Relaxed structures: Ni2Cu3

Biaxial strain was applied to Ni2Cu3 in the (100) plane. Positive strain is tensile. Indices refer to the conventional cell of the ordered crystal (C2/m). On the cubic axes of the simpler crystal in which Ni and Cu aren't told apart, (100) is of the type {211}. The atoms and the rest of the lattice relaxed, so that the only stress is the imposed one.

Ni2Cu3 (C2/m), relaxed in PBE (SIESTA):
{"group": "C2/m", "cell": {"a": 8.396, "b": 2.521, "c": 6.187, "beta": 119.4}, "sites": [["Cu", "2c", 0, 0, 0.5], ["Cu", "4i", 0.0997, 0.5, 0.9023], ["Ni", "4i", 0.2019, 0, 0.3057]]}

Ni2Cu3 (C2/m), -0.75% biaxial strain in the (100) plane, relaxed in PBEsol (VASP):
{"group": "C2/m", "cell": {"a": 8.263, "b": 2.466, "c": 6.048, "beta": 118.79}, "sites": [["Cu", "2c", 0, 0, 0.5], ["Cu", "4i", 0.0996, 0.5, 0.9021], ["Ni", "4i", 0.202, 0, 0.3053]]}

Ni2Cu3 (C2/m), -0.75% biaxial strain in the (100) plane, relaxed in PBE (SIESTA):
{"group": "C2/m", "cell": {"a": 8.392, "b": 2.502, "c": 6.141, "beta": 118.59}, "sites": [["Cu", "2c", 0, 0, 0.5], ["Cu", "4i", 0.0997, 0.5, 0.9021], ["Ni", "4i", 0.2017, 0, 0.3054]]}

Ni2Cu3 (C2/m), +0.75% biaxial strain in the (100) plane, relaxed in PBEsol (VASP):
{"group": "C2/m", "cell": {"a": 8.263, "b": 2.503, "c": 6.14, "beta": 120.18}, "sites": [["Cu", "2c", 0, 0, 0.5], ["Cu", "4i", 0.0996, 0.5, 0.9022], ["Ni", "4i", 0.2017, 0, 0.3055]]}

Ni2Cu3 (C2/m), +0.75% biaxial strain in the (100) plane, relaxed in PBE (SIESTA):
{"group": "C2/m", "cell": {"a": 8.408, "b": 2.54, "c": 6.234, "beta": 120.27}, "sites": [["Cu", "2c", 0, 0, 0.5], ["Cu", "4i", 0.0998, 0.5, 0.9026], ["Ni", "4i", 0.2021, 0, 0.306]]}

Ni2Cu3 (C2/m), +1.5% biaxial strain in the (100) plane, relaxed in PBEsol (VASP):
{"group": "C2/m", "cell": {"a": 8.269, "b": 2.522, "c": 6.186, "beta": 120.9}, "sites": [["Cu", "2c", 0, 0, 0.5], ["Cu", "4i", 0.0996, 0.5, 0.9024], ["Ni", "4i", 0.2016, 0, 0.3057]]}

Ni2Cu3 (C2/m), +1.5% biaxial strain in the (100) plane, relaxed in PBE (SIESTA):
{"group": "C2/m", "cell": {"a": 8.418, "b": 2.559, "c": 6.281, "beta": 121.1}, "sites": [["Cu", "2c", 0, 0, 0.5], ["Cu", "4i", 0.0999, 0.5, 0.903], ["Ni", "4i", 0.2018, 0, 0.3064]]}

Ni2Cu3 (C2/m), +1.5% biaxial strain in the (100) plane, other dimensions held, relaxed in PBEsol (VASP):
{"group": "C2/m", "cell": {"a": 8.291, "b": 2.522, "c": 6.185, "beta": 119.85}, "sites": [["Cu", "2c", 0, 0, 0.5], ["Cu", "4i", 0.0996, 0.5, 0.9024], ["Ni", "4i", 0.2019, 0, 0.3059]]}

Ni2Cu3 (C2/m), +1.5% biaxial strain in the (100) plane, other dimensions held, relaxed in PBE (SIESTA):
{"group": "C2/m", "cell": {"a": 8.425, "b": 2.559, "c": 6.28, "beta": 119.76}, "sites": [["Cu", "2c", 0, 0, 0.5], ["Cu", "4i", 0.0997, 0.5, 0.9027], ["Ni", "4i", 0.2018, 0, 0.3066]]}
